Crystal record: Rh2Co3 (Fmmm)

The starting structure is that of Co (Im-3m), with 2/5 of the Co replaced by Rh in one ordered arrangement.

PBEsol: plane-wave DFT (VASP), gave the structure
r2SCAN: meta-GGA DFT (VASP), at the PBEsol geometry

Computing times, on virtual CPUs of a shared Intel Xeon server
Method | k-points | One run
PBEsol (VASP) | 15×15×15 | 3.3 min on 12 CPUs
r2SCAN (VASP) | 15×15×15 | 18 min on 12 CPUs
One run is the wall time to compute the 5-atom cell from scratch, at fixed geometry with those k-points, plus any analysis of its bands, orbitals and charges, which differs between methods.

A machine-learned potential finds that this structure, once disturbed, distorts and gains at least 160 meV per atom. The density of states is a broadened average over interpolated bands, and can be 20% or more from the value at the Fermi level itself. The spins were started parallel, and another order may lie lower.

data_Rh2Co3
_symmetry_space_group_name_H-M 'Fmmm'
_symmetry_Int_Tables_number 69
_cell_length_a 2.652
_cell_length_b 4.338
_cell_length_c 21.077
_cell_angle_alpha 90
_cell_angle_beta 90
_cell_angle_gamma 90
loop_
_atom_site_label
_atom_site_fract_x
_atom_site_fract_y
_atom_site_fract_z
Co1 0 0 0.4068
Co2 0 0 0
Rh1 0 0 0.1948

Property | PBEsol | r2SCAN
Formation energy (eV/atom) | 0.260 | n/a
Spin moment per atom (μB) | 1.19 | 1.46
Volume per atom (Å³) | 12.12 | n/a
Density of states at E_F (states/eV per atom) | 1.64 | 1.11

It has no band gap in PBEsol, and the states at the Fermi level are mainly Co d and Rh d. The machine-learned potential SevenNet-0 has no result, as its cell changes shape by over a third as it relaxes.

In PBEsol it is unstable against its elements.